Relaxed structures: ScNb2Si2

In ScNb2Si2, every Nb atom was replaced by Ti, Mo or W. Each began in the structure of ScNb2Si2, and the atoms and the lattice relaxed within its symmetry.

ScNb2Si2 (P4/mbm), relaxed in LDA (VASP):
{"group": "P4/mbm", "cell": {"a": 6.821, "c": 3.419}, "sites": [["Nb", "4h", 0.1697, 0.6697, 0.5], ["Sc", "2a", 0, 0, 0], ["Si", "4g", 0.1252, 0.3748, 0]]}

ScNb2Si2 (P4/mbm), relaxed in OFR2 (VASP):
{"group": "P4/mbm", "cell": {"a": 6.869, "c": 3.438}, "sites": [["Nb", "4h", 0.1689, 0.6689, 0.5], ["Sc", "2a", 0, 0, 0], ["Si", "4g", 0.1249, 0.3751, 0]]}

ScNb2Si2 (P4/mbm), relaxed in r2SCAN+SOC (our DFT code):
{"group": "P4/mbm", "cell": {"a": 6.897, "c": 3.454}, "sites": [["Nb", "4h", 0.169, 0.669, 0.5], ["Sc", "2a", 0, 0, 0], ["Si", "4g", 0.1246, 0.3754, 0]]}

ScNb2Si2 (P4/mbm), relaxed in HSE12s (our DFT code):
{"group": "P4/mbm", "cell": {"a": 6.868, "c": 3.443}, "sites": [["Nb", "4h", 0.1683, 0.6683, 0.5], ["Sc", "2a", 0, 0, 0], ["Si", "4g", 0.1251, 0.3749, 0]]}

ScNb2Si2 (P4/mbm), relaxed in HSE06 (our DFT code):
{"group": "P4/mbm", "cell": {"a": 6.876, "c": 3.445}, "sites": [["Nb", "4h", 0.1682, 0.6682, 0.5], ["Sc", "2a", 0, 0, 0], ["Si", "4g", 0.1253, 0.3747, 0]]}

ScNb2Si2 (P4/mbm), relaxed in optB88-vdW (CP2K):
{"group": "P4/mbm", "cell": {"a": 6.912, "c": 3.483}, "sites": [["Nb", "4h", 0.1695, 0.6695, 0.5], ["Sc", "2a", 0, 0, 0], ["Si", "4g", 0.1254, 0.3746, 0]]}

ScTi2Si2 (P4/mbm), relaxed in PBEsol (our DFT code):
{"group": "P4/mbm", "cell": {"a": 6.886, "c": 3.339}, "sites": [["Sc", "2a", 0, 0, 0], ["Si", "4g", 0.1237, 0.3763, 0], ["Ti", "4h", 0.1713, 0.6713, 0.5]]}

ScTi2Si2 (P4/mbm), relaxed in LDA (VASP):
{"group": "P4/mbm", "cell": {"a": 6.839, "c": 3.303}, "sites": [["Sc", "2a", 0, 0, 0], ["Si", "4g", 0.1235, 0.3765, 0], ["Ti", "4h", 0.1719, 0.6719, 0.5]]}

ScTi2Si2 (P4/mbm), relaxed in OFR2 (VASP):
{"group": "P4/mbm", "cell": {"a": 6.899, "c": 3.37}, "sites": [["Sc", "2a", 0, 0, 0], ["Si", "4g", 0.1239, 0.3761, 0], ["Ti", "4h", 0.1705, 0.6705, 0.5]]}

ScTi2Si2 (P4/mbm), relaxed in r2SCAN+SOC (our DFT code):
{"group": "P4/mbm", "cell": {"a": 6.922, "c": 3.386}, "sites": [["Sc", "2a", 0, 0, 0], ["Si", "4g", 0.1234, 0.3766, 0], ["Ti", "4h", 0.1706, 0.6706, 0.5]]}

ScTi2Si2 (P4/mbm), relaxed in HSE12s (our DFT code):
{"group": "P4/mbm", "cell": {"a": 6.896, "c": 3.376}, "sites": [["Sc", "2a", 0, 0, 0], ["Si", "4g", 0.1245, 0.3755, 0], ["Ti", "4h", 0.1687, 0.6687, 0.5]]}

ScTi2Si2 (P4/mbm), relaxed in HSE06 (our DFT code):
{"group": "P4/mbm", "cell": {"a": 6.903, "c": 3.376}, "sites": [["Sc", "2a", 0, 0, 0], ["Si", "4g", 0.1244, 0.3756, 0], ["Ti", "4h", 0.1691, 0.6691, 0.5]]}

ScTi2Si2 (P4/mbm), relaxed in optB88-vdW (CP2K):
{"group": "P4/mbm", "cell": {"a": 6.932, "c": 3.415}, "sites": [["Sc", "2a", 0, 0, 0], ["Si", "4g", 0.1241, 0.3759, 0], ["Ti", "4h", 0.1717, 0.6717, 0.5]]}

ScMo2Si2 (P4/mbm), relaxed in PBEsol (our DFT code):
{"group": "P4/mbm", "cell": {"a": 6.784, "c": 3.263}, "sites": [["Mo", "4h", 0.1607, 0.6607, 0.5], ["Sc", "2a", 0, 0, 0], ["Si", "4g", 0.1299, 0.3701, 0]]}

ScMo2Si2 (P4/mbm), relaxed in LDA (VASP):
{"group": "P4/mbm", "cell": {"a": 6.742, "c": 3.25}, "sites": [["Mo", "4h", 0.161, 0.661, 0.5], ["Sc", "2a", 0, 0, 0], ["Si", "4g", 0.1301, 0.3699, 0]]}

ScMo2Si2 (P4/mbm), relaxed in r2SCAN+SOC (our DFT code):
{"group": "P4/mbm", "cell": {"a": 6.803, "c": 3.294}, "sites": [["Mo", "4h", 0.1618, 0.6618, 0.5], ["Sc", "2a", 0, 0, 0], ["Si", "4g", 0.1282, 0.3718, 0]]}

ScMo2Si2 (P4/mbm), relaxed in HSE06 (our DFT code):
{"group": "P4/mbm", "cell": {"a": 6.777, "c": 3.283}, "sites": [["Mo", "4h", 0.1611, 0.6611, 0.5], ["Sc", "2a", 0, 0, 0], ["Si", "4g", 0.1287, 0.3713, 0]]}

ScW2Si2 (P4/mbm), unstable to distortion according to a learned potential, relaxed in PBEsol (our DFT code):
{"group": "P4/mbm", "cell": {"a": 6.822, "c": 3.247}, "sites": [["Sc", "2a", 0, 0, 0], ["Si", "4g", 0.1331, 0.3669, 0], ["W", "4h", 0.1565, 0.6565, 0.5]]}

ScW2Si2 (P4/mbm), unstable to distortion according to a learned potential, relaxed in LDA (VASP):
{"group": "P4/mbm", "cell": {"a": 6.782, "c": 3.235}, "sites": [["Sc", "2a", 0, 0, 0], ["Si", "4g", 0.1333, 0.3667, 0], ["W", "4h", 0.1569, 0.6569, 0.5]]}

ScW2Si2 (P4/mbm), unstable to distortion according to a learned potential, relaxed in r2SCAN+SOC (our DFT code):
{"group": "P4/mbm", "cell": {"a": 6.832, "c": 3.272}, "sites": [["Sc", "2a", 0, 0, 0], ["Si", "4g", 0.1314, 0.3686, 0], ["W", "4h", 0.1575, 0.6575, 0.5]]}

ScW2Si2 (P4/mbm), unstable to distortion according to a learned potential, relaxed in HSE06 (our DFT code):
{"group": "P4/mbm", "cell": {"a": 6.796, "c": 3.287}, "sites": [["Sc", "2a", 0, 0, 0], ["Si", "4g", 0.1314, 0.3686, 0], ["W", "4h", 0.1578, 0.6578, 0.5]]}

ScMo2Si2 (P4/mbm), held on the lattice of ScNb2Si2, relaxed in r2SCAN (our DFT code):
{"group": "P4/mbm", "cell": {"a": 6.896, "c": 3.456}, "sites": [["Mo", "4h", 0.16, 0.66, 0.5], ["Sc", "2a", 0, 0, 0], ["Si", "4g", 0.1278, 0.3722, 0]]}

ScMo2Si2 (P4/mbm), held on the lattice of ScNb2Si2, relaxed in PBEsol (our DFT code):
{"group": "P4/mbm", "cell": {"a": 6.855, "c": 3.429}, "sites": [["Mo", "4h", 0.1598, 0.6598, 0.5], ["Sc", "2a", 0, 0, 0], ["Si", "4g", 0.1293, 0.3707, 0]]}

ScMo2Si2 (P4/mbm), held on the lattice of ScNb2Si2, relaxed in LDA (VASP):
{"group": "P4/mbm", "cell": {"a": 6.822, "c": 3.418}, "sites": [["Mo", "4h", 0.1599, 0.6599, 0.5], ["Sc", "2a", 0, 0, 0], ["Si", "4g", 0.1297, 0.3703, 0]]}

ScMo2Si2 (P4/mbm), held on the lattice of ScNb2Si2, relaxed in r2SCAN+SOC (our DFT code):
{"group": "P4/mbm", "cell": {"a": 6.897, "c": 3.454}, "sites": [["Mo", "4h", 0.1602, 0.6602, 0.5], ["Sc", "2a", 0, 0, 0], ["Si", "4g", 0.1278, 0.3722, 0]]}

ScMo2Si2 (P4/mbm), held on the lattice of ScNb2Si2, relaxed in HSE06 (our DFT code):
{"group": "P4/mbm", "cell": {"a": 6.875, "c": 3.445}, "sites": [["Mo", "4h", 0.1594, 0.6594, 0.5], ["Sc", "2a", 0, 0, 0], ["Si", "4g", 0.1283, 0.3717, 0]]}
